Relaxed structures: NbRh

In NbRh, one Rh atom in 16 was replaced by Cu, Ag or Pt. All runs used one cell of 32 atoms, in which the atoms and the lattice relaxed.

NbRh (P4/mmm), relaxed in HSE03:
{"group": "P4/mmm", "cell": {"a": 2.838, "c": 3.834}, "sites": [["Nb", "1a", 0, 0, 0], ["Rh", "1d", 0.5, 0.5, 0.5]]}

Cu substituting for Rh in NbRh (P4/mmm), 1 in 16, relaxed in r2SCAN:
{"group": "I4/mmm", "cell": {"a": 8.036, "c": 15.439}, "sites": [["Cu", "2a", 0, 0, 0], ["Nb", "16n", 0, 0.2479, 0.3747], ["Nb", "16n", 0, 0.2525, 0.1252], ["Rh", "2b", 0, 0, 0.5], ["Rh", "4c", 0, 0.5, 0], ["Rh", "4d", 0, 0.5, 0.25], ["Rh", "4e", 0, 0, 0.2477], ["Rh", "8f", 0.25, 0.25, 0.25], ["Rh", "8h", 0.2468, 0.2468, 0]]}

Cu substituting for Rh in NbRh (P4/mmm), 1 in 16, relaxed in PBEsol:
{"group": "I4/mmm", "cell": {"a": 7.976, "c": 15.369}, "sites": [["Cu", "2a", 0, 0, 0], ["Nb", "16n", 0, 0.2488, 0.3748], ["Nb", "16n", 0, 0.2516, 0.1252], ["Rh", "2b", 0, 0, 0.5], ["Rh", "4c", 0, 0.5, 0], ["Rh", "4d", 0, 0.5, 0.25], ["Rh", "4e", 0, 0, 0.2488], ["Rh", "8f", 0.25, 0.25, 0.25], ["Rh", "8h", 0.247, 0.247, 0]]}

Cu substituting for Rh in NbRh (P4/mmm), 1 in 16, relaxed in HSE06:
{"group": "I4/mmm", "cell": {"a": 7.998, "c": 15.382}, "sites": [["Cu", "2a", 0, 0, 0], ["Nb", "16n", 0, 0.2438, 0.3744], ["Nb", "16n", 0, 0.2576, 0.1256], ["Rh", "2b", 0, 0, 0.5], ["Rh", "4c", 0, 0.5, 0], ["Rh", "4d", 0, 0.5, 0.25], ["Rh", "4e", 0, 0, 0.243], ["Rh", "8f", 0.25, 0.25, 0.25], ["Rh", "8h", 0.2463, 0.2463, 0]]}

Cu substituting for Rh in NbRh (P4/mmm), 1 in 16, relaxed in HSE03:
{"group": "I4/mmm", "cell": {"a": 8.002, "c": 15.4}, "sites": [["Cu", "2a", 0, 0, 0], ["Nb", "16n", 0, 0.2453, 0.3745], ["Nb", "16n", 0, 0.2558, 0.1255], ["Rh", "2b", 0, 0, 0.5], ["Rh", "4c", 0, 0.5, 0], ["Rh", "4d", 0, 0.5, 0.25], ["Rh", "4e", 0, 0, 0.2447], ["Rh", "8f", 0.25, 0.25, 0.25], ["Rh", "8h", 0.2466, 0.2466, 0]]}

Ag substituting for Rh in NbRh (P4/mmm), 1 in 16, relaxed in r2SCAN:
{"group": "I4/mmm", "cell": {"a": 8.063, "c": 15.489}, "sites": [["Ag", "2a", 0, 0, 0], ["Nb", "16n", 0, 0.2433, 0.3748], ["Nb", "16n", 0, 0.2606, 0.1273], ["Rh", "2b", 0, 0, 0.5], ["Rh", "4c", 0, 0.5, 0], ["Rh", "4d", 0, 0.5, 0.25], ["Rh", "4e", 0, 0, 0.2426], ["Rh", "8f", 0.25, 0.25, 0.25], ["Rh", "8h", 0.248, 0.248, 0]]}

Ag substituting for Rh in NbRh (P4/mmm), 1 in 16, relaxed in PBEsol:
{"group": "I4/mmm", "cell": {"a": 7.998, "c": 15.427}, "sites": [["Ag", "2a", 0, 0, 0], ["Nb", "16n", 0, 0.2447, 0.3751], ["Nb", "16n", 0, 0.2588, 0.1274], ["Rh", "2b", 0, 0, 0.5], ["Rh", "4c", 0, 0.5, 0], ["Rh", "4d", 0, 0.5, 0.25], ["Rh", "4e", 0, 0, 0.2446], ["Rh", "8f", 0.25, 0.25, 0.25], ["Rh", "8h", 0.2482, 0.2482, 0]]}

Ag substituting for Rh in NbRh (P4/mmm), 1 in 16, relaxed in HSE06:
{"group": "I4/mmm", "cell": {"a": 8.025, "c": 15.43}, "sites": [["Ag", "2a", 0, 0, 0], ["Nb", "16n", 0, 0.2415, 0.3745], ["Nb", "16n", 0, 0.2632, 0.1273], ["Rh", "2b", 0, 0, 0.5], ["Rh", "4c", 0, 0.5, 0], ["Rh", "4d", 0, 0.5, 0.25], ["Rh", "4e", 0, 0, 0.2404], ["Rh", "8f", 0.25, 0.25, 0.25], ["Rh", "8h", 0.248, 0.248, 0]]}

Ag substituting for Rh in NbRh (P4/mmm), 1 in 16, relaxed in HSE03:
{"group": "I4/mmm", "cell": {"a": 8.027, "c": 15.45}, "sites": [["Ag", "2a", 0, 0, 0], ["Nb", "16n", 0, 0.2423, 0.3746], ["Nb", "16n", 0, 0.2622, 0.1274], ["Rh", "2b", 0, 0, 0.5], ["Rh", "4c", 0, 0.5, 0], ["Rh", "4d", 0, 0.5, 0.25], ["Rh", "4e", 0, 0, 0.2414], ["Rh", "8f", 0.25, 0.25, 0.25], ["Rh", "8h", 0.2481, 0.2481, 0]]}

Pt substituting for Rh in NbRh (P4/mmm), 1 in 16, relaxed in r2SCAN:
{"group": "I4/mmm", "cell": {"a": 8.058, "c": 15.44}, "sites": [["Nb", "16n", 0, 0.2485, 0.3755], ["Nb", "16n", 0, 0.2525, 0.1265], ["Pt", "2a", 0, 0, 0], ["Rh", "2b", 0, 0, 0.5], ["Rh", "4c", 0, 0.5, 0], ["Rh", "4d", 0, 0.5, 0.25], ["Rh", "4e", 0, 0, 0.2492], ["Rh", "8f", 0.25, 0.25, 0.25], ["Rh", "8h", 0.2487, 0.2487, 0]]}

Pt substituting for Rh in NbRh (P4/mmm), 1 in 16, relaxed in PBEsol:
{"group": "I4/mmm", "cell": {"a": 7.998, "c": 15.371}, "sites": [["Nb", "16n", 0, 0.2488, 0.3754], ["Nb", "16n", 0, 0.2522, 0.1265], ["Pt", "2a", 0, 0, 0], ["Rh", "2b", 0, 0, 0.5], ["Rh", "4c", 0, 0.5, 0], ["Rh", "4d", 0, 0.5, 0.25], ["Rh", "4e", 0, 0, 0.2495], ["Rh", "8f", 0.25, 0.25, 0.25], ["Rh", "8h", 0.2489, 0.2489, 0]]}

Pt substituting for Rh in NbRh (P4/mmm), 1 in 16, relaxed in HSE06:
{"group": "I4/mmm", "cell": {"a": 8.013, "c": 15.388}, "sites": [["Nb", "16n", 0, 0.2473, 0.3754], ["Nb", "16n", 0, 0.2538, 0.1266], ["Pt", "2a", 0, 0, 0], ["Rh", "2b", 0, 0, 0.5], ["Rh", "4c", 0, 0.5, 0], ["Rh", "4d", 0, 0.5, 0.25], ["Rh", "4e", 0, 0, 0.2482], ["Rh", "8f", 0.25, 0.25, 0.25], ["Rh", "8h", 0.2485, 0.2485, 0]]}

Pt substituting for Rh in NbRh (P4/mmm), 1 in 16, relaxed in HSE03:
{"group": "I4/mmm", "cell": {"a": 8.017, "c": 15.403}, "sites": [["Nb", "16n", 0, 0.248, 0.3755], ["Nb", "16n", 0, 0.2531, 0.1266], ["Pt", "2a", 0, 0, 0], ["Rh", "2b", 0, 0, 0.5], ["Rh", "4c", 0, 0.5, 0], ["Rh", "4d", 0, 0.5, 0.25], ["Rh", "4e", 0, 0, 0.2488], ["Rh", "8f", 0.25, 0.25, 0.25], ["Rh", "8h", 0.2486, 0.2486, 0]]}
